Relaxed structures: Tc2Al

A uniaxial stress strained Tc2Al along [001]. Positive strain is tensile. The atoms and the rest of the lattice relaxed, so that the only stress is the imposed one.

Tc2Al (I4/mmm), relaxed in r2SCAN (VASP):
{"group": "I4/mmm", "cell": {"a": 2.968, "c": 9.468}, "sites": [["Al", "2a", 0, 0, 0], ["Tc", "4e", 0, 0, 0.3305]]}

Tc2Al (I4/mmm), relaxed in optB88-vdW (CP2K):
{"group": "I4/mmm", "cell": {"a": 2.994, "c": 9.584}, "sites": [["Al", "2a", 0, 0, 0], ["Tc", "4e", 0, 0, 0.331]]}

Tc2Al (I4/mmm), -0.75% uniaxial strain along [001], relaxed in PBEsol (VASP):
{"group": "I4/mmm", "cell": {"a": 2.959, "c": 9.398}, "sites": [["Al", "2a", 0, 0, 0], ["Tc", "4e", 0, 0, 0.3305]]}

Tc2Al (I4/mmm), -0.75% uniaxial strain along [001], relaxed in r2SCAN (VASP):
{"group": "I4/mmm", "cell": {"a": 2.977, "c": 9.397}, "sites": [["Al", "2a", 0, 0, 0], ["Tc", "4e", 0, 0, 0.3306]]}

Tc2Al (I4/mmm), -0.75% uniaxial strain along [001], relaxed in optB88-vdW (CP2K):
{"group": "I4/mmm", "cell": {"a": 3.002, "c": 9.511}, "sites": [["Al", "2a", 0, 0, 0], ["Tc", "4e", 0, 0, 0.3311]]}

Tc2Al (I4/mmm), -1.5% uniaxial strain along [001], relaxed in PBEsol (VASP):
{"group": "I4/mmm", "cell": {"a": 2.968, "c": 9.327}, "sites": [["Al", "2a", 0, 0, 0], ["Tc", "4e", 0, 0, 0.3306]]}

Tc2Al (I4/mmm), -1.5% uniaxial strain along [001], relaxed in r2SCAN (VASP):
{"group": "I4/mmm", "cell": {"a": 2.985, "c": 9.326}, "sites": [["Al", "2a", 0, 0, 0], ["Tc", "4e", 0, 0, 0.3307]]}

Tc2Al (I4/mmm), -1.5% uniaxial strain along [001], relaxed in optB88-vdW (CP2K):
{"group": "I4/mmm", "cell": {"a": 3.011, "c": 9.439}, "sites": [["Al", "2a", 0, 0, 0], ["Tc", "4e", 0, 0, 0.3313]]}

Tc2Al (I4/mmm), -2.25% uniaxial strain along [001], relaxed in PBEsol (VASP):
{"group": "I4/mmm", "cell": {"a": 2.976, "c": 9.256}, "sites": [["Al", "2a", 0, 0, 0], ["Tc", "4e", 0, 0, 0.3307]]}

Tc2Al (I4/mmm), -2.25% uniaxial strain along [001], relaxed in r2SCAN (VASP):
{"group": "I4/mmm", "cell": {"a": 2.993, "c": 9.255}, "sites": [["Al", "2a", 0, 0, 0], ["Tc", "4e", 0, 0, 0.3308]]}

Tc2Al (I4/mmm), -2.25% uniaxial strain along [001], relaxed in optB88-vdW (CP2K):
{"group": "I4/mmm", "cell": {"a": 3.019, "c": 9.367}, "sites": [["Al", "2a", 0, 0, 0], ["Tc", "4e", 0, 0, 0.3314]]}

Tc2Al (I4/mmm), -2.25% uniaxial strain along [001], other dimensions held, relaxed in PBEsol (VASP):
{"group": "I4/mmm", "cell": {"a": 2.951, "c": 9.256}, "sites": [["Al", "2a", 0, 0, 0], ["Tc", "4e", 0, 0, 0.3311]]}

Tc2Al (I4/mmm), -2.25% uniaxial strain along [001], other dimensions held, relaxed in r2SCAN (VASP):
{"group": "I4/mmm", "cell": {"a": 2.967, "c": 9.255}, "sites": [["Al", "2a", 0, 0, 0], ["Tc", "4e", 0, 0, 0.3312]]}

Tc2Al (I4/mmm), -2.25% uniaxial strain along [001], other dimensions held, relaxed in optB88-vdW (CP2K):
{"group": "I4/mmm", "cell": {"a": 2.994, "c": 9.367}, "sites": [["Al", "2a", 0, 0, 0], ["Tc", "4e", 0, 0, 0.3317]]}
